Relaxed structures: MnFe2Ni3

Films of MnFe2Ni3 were cut with (100) or (110) faces. Each has the bulk's composition, and bare surfaces. Indices refer to the conventional cell of the ordered crystal (C2/m). The in-plane lattice was held at the bulk's, and all atoms relaxed.

MnFe2Ni3 (C2/m), spin-polarized, relaxed in r2SCAN:
{"group": "C2/m", "cell": {"a": 8.252, "b": 2.582, "c": 7.169, "beta": 113.72}, "sites": [["Fe", "4i", 0.1703, 0, 0.3413], ["Mn", "2b", 0, 0.5, 0], ["Ni", "2d", 0, 0.5, 0.5], ["Ni", "4i", 0.1644, 0, 0.8249]]}

MnFe2Ni3 (C2/m), spin-polarized, relaxed in PBEsol (doubtful):
{"group": "C2/m", "cell": {"a": 8.235, "b": 2.454, "c": 7.016, "beta": 115.63}, "sites": [["Fe", "4i", 0.1668, 0, 0.3323], ["Mn", "2b", 0, 0.5, 0], ["Ni", "2d", 0, 0.5, 0.5], ["Ni", "4i", 0.166, 0, 0.8319]]}

The (100) surface of MnFe2Ni3 (C2/m), 11.1 Å film, spin-polarized, relaxed in r2SCAN:
18
Lattice="7.1565 0 0 0 2.5838 0 0 0 22.9016" pbc="T T F"
Fe 3.997 1.292 6.426
Ni 0.092 1.292 6.661
Mn 2.019 0 7.526
Ni 5.484 0 7.731
Ni 3.727 1.292 8.935
Fe 0.157 1.292 8.961
Ni 1.86 0 10.196
Fe 5.51 0 10.174
Ni 0.055 1.292 11.451
Mn 3.633 1.292 11.451
Fe 1.757 0 12.728
Ni 5.407 0 12.706
Fe 7.109 1.292 13.941
Ni 3.54 1.292 13.967
Ni 1.783 0 15.17
Mn 5.248 0 15.375
Ni 0.018 1.292 16.241
Fe 3.27 1.292 16.475

The (100) surface of MnFe2Ni3 (C2/m), 11.1 Å film, spin-polarized, relaxed in PBEsol (doubtful):
18
Lattice="7.0153 0 0 0 2.4543 0 0 0 22.9016" pbc="T T F"
Fe 3.559 1.227 6.539
Ni 0.037 1.227 6.617
Mn 1.801 0 7.673
Ni 5.287 0 7.719
Fe 0.032 1.227 8.986
Ni 3.541 1.227 8.968
Ni 1.801 0 10.204
Fe 5.296 0 10.221
Ni 0.054 1.227 11.451
Mn 3.562 1.227 11.451
Fe 1.827 0 12.68
Ni 5.322 0 12.698
Fe 0.076 1.227 13.915
Ni 3.582 1.227 13.933
Ni 1.836 0 15.182
Mn 5.322 0 15.229
Ni 0.071 1.227 16.284
Fe 3.564 1.227 16.362

The (110) surface of MnFe2Ni3 (C2/m), 9.3 Å film, spin-polarized, relaxed in r2SCAN:
24
Lattice="4.3238 -0.0616 0 -1.4887 6.6342 0 0 0 21.5477" pbc="T T F"
Fe -0.844 4.144 6.362
Ni 1.965 1.284 6.586
Mn 4.074 0.007 6.88
Ni 1.265 3.513 7.293
Fe 3.44 2.422 7.928
Ni 0.385 5.714 7.871
Fe 2.616 4.742 8.747
Ni 1.148 1.474 8.76
Mn 3.299 0.408 9.508
Ni 0.403 3.842 9.616
Fe 2.537 2.801 10.321
Ni -0.365 6.088 10.403
Ni 0.36 1.848 11.145
Fe 1.782 5.074 11.227
Ni -0.408 4.094 11.932
Mn 2.508 0.832 12.04
Fe 1.703 3.132 12.801
Ni -1.154 6.462 12.788
Fe 0.878 5.452 13.619
Ni -0.39 2.222 13.677
Ni 3.054 4.361 14.255
Mn 1.733 1.233 14.668
Ni 3.842 -0.044 14.962
Fe 0.839 3.792 15.186

The (110) surface of MnFe2Ni3 (C2/m), 9.3 Å film, spin-polarized, relaxed in PBEsol (doubtful):
24
Lattice="4.2963 -0.0001 0 -1.3885 6.3845 0 0 0 21.5477" pbc="T T F"
Ni 1.847 1.232 6.587
Fe 3.256 4.147 6.591
Mn 3.958 0.196 7.141
Ni 1.095 3.362 7.318
Ni 0.402 5.585 7.967
Fe 3.248 2.408 8.099
Ni 1.098 1.448 8.831
Fe 2.549 4.618 8.832
Mn 3.258 0.453 9.53
Ni 0.404 3.693 9.62
Fe 2.534 2.696 10.395
Ni -0.277 5.913 10.39
Ni 0.381 1.749 11.158
Fe 1.866 4.966 11.153
Ni -0.3 3.969 11.928
Mn 2.53 0.825 12.018
Fe 1.851 3.043 12.716
Ni -0.994 6.213 12.717
Fe 1.152 5.253 13.449
Ni -0.298 2.077 13.581
Ni 3.304 4.3 14.23
Mn 1.831 1.082 14.406
Ni 3.941 0.046 14.961
Fe 1.144 3.515 14.957
